Monoclinic CdCuO2 from first principles

CdCuO2 was built from CdSnO2 (P21/m; itself made from SnO by substitution) by replacing Sn by Cu.

Method
The geometry is from PBE+D3(BJ) (VASP, 520 eV cutoff) under symmetry constraints.

Computing times, on virtual CPUs of a shared server
Method | k-points | One run
PBE+D3(BJ) (VASP) | 8×11×5 | 3.6 min on 2 CPUs
One run is the wall time to compute the 8-atom cell from scratch, at fixed geometry with those k-points, plus any analysis of its bands, orbitals and charges, which differs between methods.

The cell's proportions changed by 66% as it relaxed. The density of states is a broadened average over interpolated bands, and can be 20% or more from the value at the Fermi level itself.

Structure
The crystal is monoclinic, P21/m (No. 11), with a = 3.514 Å, b = 3.963 Å, c = 7.362 Å, β = 90.1°. Its sites are O 2e (0.631, 1/4, 0.354), 2e (0.111, 1/4, 0.889); Cd 2e (0.318, 3/4, 0.340); Cu 2e (0.859, 1/4, 0.122).

Properties
Formation energy (eV/atom): PBE+D3(BJ) gives −0.736
Volume per atom (Å³): PBE+D3(BJ) gives 12.81
Density of states at E_F (states/eV per atom): PBE+D3(BJ) gives 0.19

It has no band gap in PBE+D3(BJ), and the states at the Fermi level are mainly Cu d and O p.